Relaxed structures: LiMg3Ag4

In LiMg3Ag4, one Li atom in 4 was replaced by Al or Mn. All runs used one cell of 32 atoms, in which the atoms and the lattice relaxed.

Al substituting for Li in LiMg3Ag4 (Im-3m), 1 in 4, relaxed in PBE (VASP):
{"group": "Fm-3m", "cell": {"a": 13.208}, "sites": [["Ag", "32f", 0.123, 0.123, 0.123], ["Ag", "32f", 0.126, 0.126, 0.374], ["Al", "4a", 0, 0, 0], ["Li", "4b", 0, 0, 0.5], ["Li", "8c", 0.25, 0.25, 0.25], ["Mg", "24d", 0, 0.25, 0.25], ["Mg", "24e", 0, 0, 0.2528]]}

Mn substituting for Li in LiMg3Ag4 (Im-3m), 1 in 4, spin-polarized, relaxed in PBE (VASP):
{"group": "Fm-3m", "cell": {"a": 13.215}, "sites": [["Ag", "32f", 0.1247, 0.1247, 0.1247], ["Ag", "32f", 0.1255, 0.1255, 0.3745], ["Li", "4b", 0, 0, 0.5], ["Li", "8c", 0.25, 0.25, 0.25], ["Mg", "24d", 0, 0.25, 0.25], ["Mg", "24e", 0, 0, 0.2501], ["Mn", "4a", 0, 0, 0]]}
